Relaxed structures: Ge3Si

The amount of Al in strained Ge3Si was varied, by putting it in place of one Ge atom (next to 1 Ge and 3 Si) in cells of 32 and 8 atoms. In each cell the atoms and the lattice normal to the strained plane relaxed.

Ge3Si (P63mc), under -1.6% of biaxial strain in the (0001) plane, relaxed in PBEsol (GPAW):
{"group": "P6_3mc", "cell": {"a": 3.903, "c": 13.075}, "sites": [["Ge", "2a", 0, 0, 0.4097], ["Ge", "2b", "1/3", "2/3", 0.1544], ["Ge", "2b", "1/3", "2/3", 0.3431], ["Si", "2a", 0, 0, 0.0928]]}

Al substituting for Ge (next to 1 Ge and 3 Si) in Ge3Si (P63mc), under -1.6% of biaxial strain in the (0001) plane, 4.17% Al, relaxed in PBEsol (GPAW):
{"group": "P3m1", "cell": {"a": 7.806, "c": 13.146}, "sites": [["Al", "1a", 0, 0, 0.6559], ["Ge", "1a", 0, 0, 0.8423], ["Ge", "1b", "1/3", "2/3", 0.1548], ["Ge", "1b", "1/3", "2/3", 0.3403], ["Ge", "1c", "2/3", "1/3", 0.4118], ["Ge", "1c", "2/3", "1/3", 0.9085], ["Ge", "3d", 0.002, 0.501, 0.8417], ["Ge", "3d", 0.0035, 0.5018, 0.6533], ["Ge", "3d", 0.1658, 0.3315, 0.9116], ["Ge", "3d", 0.1679, 0.3358, 0.4106], ["Ge", "3d", 0.3333, 0.1666, 0.3429], ["Ge", "3d", 0.3339, 0.167, 0.155], ["Si", "1c", "2/3", "1/3", 0.0913], ["Si", "1c", "2/3", "1/3", 0.5946], ["Si", "3d", 0.1663, 0.3327, 0.5919], ["Si", "3d", 0.1671, 0.3341, 0.0931]]}

Al substituting for Ge (next to 1 Ge and 3 Si) in Ge3Si (P63mc), under -1.6% of biaxial strain in the (0001) plane, 16.7% Al, spin-polarized, relaxed in PBEsol (GPAW):
8
Lattice="-1.9515 3.3801 0 -1.9515 -3.3801 0 0 0 13.391" pbc="T T T"
Si 0 0 1.257
Ge -1.952 -1.127 2.083
Ge -1.952 -1.127 4.547
Ge 0 0 5.47
Si 0 0 7.834
Al -1.952 1.127 8.807
Ge -1.952 1.127 11.307
Ge 0 0 12.258
